Computed properties of ScPtNiCu (Pmmm)

The starting structure is a calculated one from the Alexandria database (agm005213908).

We optimised the atoms and lattice with plane-wave r2SCAN in our DFT code, keeping the symmetry. For comparison we relaxed it with the hybrid HSE06 (our DFT code).

Computing times, on virtual CPUs of a shared AMD EPYC server
Method | k-points | One run
r2SCAN (our DFT code) | 11×10×10 | 60 s on 1 CPU
mBEEF (VASP) | 11×10×10 | not given
r2SCAN+SOC (our DFT code) | 11×10×10 | 1.7 min on 1 CPU
HSE03 (our DFT code) | 9×8×8 | 32 s on 4 CPUs
HSE06 (our DFT code) | 9×8×8 | 33 s on 4 CPUs
PBEsol+DMFT (w2dynamics) | 12×12×12 | not given
One run is the wall time to compute the 4-atom cell from scratch, at fixed geometry with those k-points, plus any analysis of its bands, orbitals and charges, which differs between methods. DMFT's k-points and times are for primitive cells, which can have fewer atoms, and one run covers its bands and all the iterations of its loop.

The properties listed below are for a state with no moment on Ni. The plasma energy is the unscreened one, from the bands' slopes on the Fermi surface, which was sampled on a fine grid of its own, and not on the k-mesh. It is not the plasmon's energy, which is shifted by transitions between bands. Among metals that have been measured, Drude fits to optical data mostly come within 10% of such values for simple and noble metals. They are up to about 40% lower for transition metals and their compounds, and lower still for strongly correlated ones. The mean over directions is a root mean square. Spin-orbit coupling can matter with Pt: in tests on metals with 5d elements, it lowered the plasma energy by 5% typically and 17% at most. The resistivity is only the part that phonons cause in a perfect, ordered crystal, by the Boltzmann equation with harmonic phonons and no thermal expansion. In tests, half of 74 compounds measured 1.1 to 2 times r2SCAN's value, or 1.2 to 2.1 times PBEsol's, in part from their defects. A quarter measured more, carbides often several times as much, and a few about a third less than was computed. Spin-orbit coupling is left out, and can matter with Pt: in tests with Ta, W, Re, Ir and Pt, leaving it out put the resistivity 4 to 36% low. The mean over directions is the inverse of the mean conductivity, and is near a polycrystal's value. HSE06 tends to make a metal's bands too wide and its moments too large, so a GGA is often nearer to measurement.

Method | Formation energy (eV/atom) | Volume per atom (Å³) | Resistivity from phonons at 300 K (mean over directions), in μΩ cm | Drude plasma energy (mean over directions), in eV
r2SCAN | −0.669 | 13.95 | 15.2 | 3.07
HSE06 | −0.712 | 14.06 | n/a | n/a

It has no band gap in r2SCAN. It has none in HSE03 or HSE06 either. Dynamical mean-field theory (PBEsol+DMFT in w2dynamics; U = 8.5 eV and J = 0.93 eV on Ni d) describes the paramagnet at 600 K. Such results depend on U and J. The paramagnet is a Fermi liquid. It has a mass enhancement of 1.1 and no large unscreened d moment.

At 0 K, r2SCAN finds no imaginary vibration in a supercell of 192 atoms, though the machine-learned potential SevenNet-0 finds it unstable, with imaginary vibration in a supercell of 32 atoms (down to 26i cm⁻¹).

{"space_group": "Pmmm (No. 47)", "abc_angstrom": [3.684, 3.862, 3.921], "angles": [90, 90, 90], "sites": [["Sc", "1a", 0, 0, 0], ["Ni", "1f", 0.5, 0.5, 0], ["Cu", "1g", 0, 0.5, 0.5], ["Pt", "1d", 0.5, 0, 0.5]]}